Relaxed structures: TlGaSeTe

In TlGaSeTe, a fraction x of the Tl atoms was replaced by Rb. Every composition used one cell of 16 atoms with 4 of these sites, and the atoms and the lattice relaxed.

RbTlGa2Se2Te2 (F222), relaxed in PBEsol (VASP):
{"group": "F222", "cell": {"a": 6.744, "b": 11.491, "c": 11.883}, "sites": [["Ga", "8e", 0.2367, 0, 0.5], ["Rb", "4d", 0.25, 0.25, 0.75], ["Se", "8g", 0, 0, 0.3439], ["Te", "8f", 0, 0.1717, 0], ["Tl", "4c", 0.25, 0.25, 0.25]]}

RbGaSeTe (Fmmm), relaxed in PBEsol (VASP):
{"group": "Fmmm", "cell": {"a": 6.795, "b": 11.629, "c": 12.319}, "sites": [["Ga", "8g", 0.2376, 0, 0.5], ["Rb", "8f", 0.25, 0.25, 0.25], ["Se", "8i", 0, 0, 0.3506], ["Te", "8h", 0, 0.169, 0]]}
